HgZn4S3Se2 (R3m)

This crystal was built from MgZn4S3Se2 (R3m; itself made from ZnS by substitution) by replacing Mg by Hg.

VASP relaxed the cell in PBEsol, with PBE PAW potentials (S, Zn, Se, Hg), a 450 eV cutoff, Gaussian smearing of 0.02 eV. That geometry also served for the hybrid HSE06 (VASP). A copy was also relaxed with the machine-learned potential PET-MAD-S 1.6+D3(BJ).

Computing times, on virtual CPUs of a shared server
Method | k-points | One run
PBEsol (VASP) | 8×8×8 | 2.6 min on 4 CPUs
LAK (VASP) | 8×8×8 | 7.2 min on 8 CPUs
HSE06 (VASP) | 4×4×4 | 10 min on 16 CPUs
PET-MAD-S 1.6+D3(BJ) | n/a | under 1 s on 1 CPU
One run is the wall time to compute the 10-atom cell from scratch, at fixed geometry with those k-points, plus any analysis of its bands, orbitals and charges, which differs between methods.

Spin-orbit coupling is left out of the properties listed below, though the crystal holds Hg. The formation energy's elemental references include the S8 molecule.

The crystal is trigonal, R3m (No. 160, hexagonal axes), with a = 3.933 Å, c = 48.554 Å. Its sites are Hg 3a (0, 0, 0.7328); S 3a (0, 0, 0.3156), 3a (0, 0, 0.5188), 3a (0, 0, 0.0442); Zn 3a (0, 0, 0.2679), 3a (0, 0, 0.8665), 3a (0, 0, 0.4710), 3a (0, 0, 0.9966); Se 3a (0, 0, 0.9167), 3a (0, 0, 0.7866).

Property | Method and value
Band gap (eV) | PBEsol gives 0.78, HSE06 gives 1.94
Formation energy (eV/atom) | PBEsol gives −0.612, PET-MAD-S 1.6+D3(BJ) gives −0.805
Volume per atom (Å³) | PBEsol gives 21.68, PET-MAD-S 1.6+D3(BJ) gives 21.70
Bulk modulus (GPa) | PET-MAD-S 1.6+D3(BJ) gives 67
Harmonic-mean electron mass (m_e) | PBEsol gives 0.102

In PBEsol the gap is direct; the conduction edge is mainly Zn s, S s and Hg s. Local-orbital PBE in the program SIESTA disagrees on the volume per atom, giving 23.26 Å³.

At 0 K, local-orbital PBE in the program SIESTA finds no imaginary vibration at the zone centre.